Relaxed structures: Sn4Ge3

In Sn4Ge3, every Sn atom was replaced by Si, Ga or Pt. Each began in the structure of Sn4Ge3, and the atoms and the lattice relaxed within its symmetry.

Sn4Ge3 (C2/m), relaxed in PBE (GPAW):
{"group": "C2/m", "cell": {"a": 13.532, "b": 4.354, "c": 6.704, "beta": 115.26}, "sites": [["Ge", "2a", 0, 0, 0], ["Ge", "4i", 0.2237, 0, 0.3192], ["Sn", "4i", 0.0473, 0.5, 0.3252], ["Sn", "4i", 0.1709, 0, 0.8194]]}

Si4Ge3 (C2/m), unstable to distortion according to a learned potential, relaxed in PBE (GPAW):
{"group": "C2/m", "cell": {"a": 13.479, "b": 3.612, "c": 6.234, "beta": 113.59}, "sites": [["Ge", "2a", 0, 0, 0], ["Ge", "4i", 0.2239, 0, 0.2881], ["Si", "4i", 0.0414, 0.5, 0.7089], ["Si", "4i", 0.1728, 0, 0.84]]}

Ga4Ge3 (C2/m), held on the lattice of Sn4Ge3, relaxed in PBE (GPAW):
{"group": "C2/m", "cell": {"a": 13.525, "b": 4.353, "c": 6.708, "beta": 115.25}, "sites": [["Ga", "4i", 0.0367, 0.5, 0.3135], ["Ga", "4i", 0.1746, 0, 0.8489], ["Ge", "2a", 0, 0, 0], ["Ge", "4i", 0.2339, 0, 0.3581]]}
